Ag2CdSn (P3m1)

The starting structure is that of Ag3Sn (P-6m2), with 1/3 of the Ag replaced by Cd in one ordered arrangement.

How was it computed?
Structure relaxed by PBE in the program VASP. Relaxed separately: the machine-learned potential MACE-MPA-0.

Computing times, on virtual CPUs of a shared server
Method | k-points | One run
PBE (VASP) | 14×14×4 | 86 s on 1 CPU
r2SCAN+rVV10 (VASP) | 14×14×4 | 6.4 min on 1 CPU
MACE-MPA-0 | n/a | under 1 s on 1 CPU
One run is the wall time to compute the 4-atom cell from scratch, at fixed geometry with those k-points, plus any analysis of its bands, orbitals and charges, which differs between methods.

A machine-learned potential finds that this structure, once disturbed, distorts and gains at least 8 meV per atom. The density of states is a broadened average over interpolated bands, and can be 20% or more from the value at the Fermi level itself. The Fermi velocity is from interpolated bands, which at times puts it 10 to 20% too low.

Where are the atoms?
The crystal is trigonal (P3m1). Its primitive cell in POSCAR format:
Ag2CdSn
1.0
1.5959 0 2.7642
-3.1919 0 0
0 -9.7751 0
Ag Cd Sn
2 1 1
Direct
0.3333 0.6667 0.4927
0 0 0.2654
0 0 0.729
0.3333 0.6667 0.0128

What does the calculation predict?
Formation energy (eV/atom): PBE gives 0.057, MACE-MPA-0 gives 0.048
Volume per atom (Å³): PBE gives 21.56, MACE-MPA-0 gives 21.53
Density of states at E_F (states/eV per atom): PBE gives 0.35
Highest phonon at Γ (cm⁻¹): PBE gives 142, MACE-MPA-0 gives 133
Mean Fermi velocity (10⁵ m/s): PBE gives 8.9

It has no band gap in PBE.

What is known of its stability?
At 0 K, PBE finds no imaginary vibration at the zone centre, though MACE-MPA-0 finds almost no stiffness against one strain. In PBE it is unstable against its elements.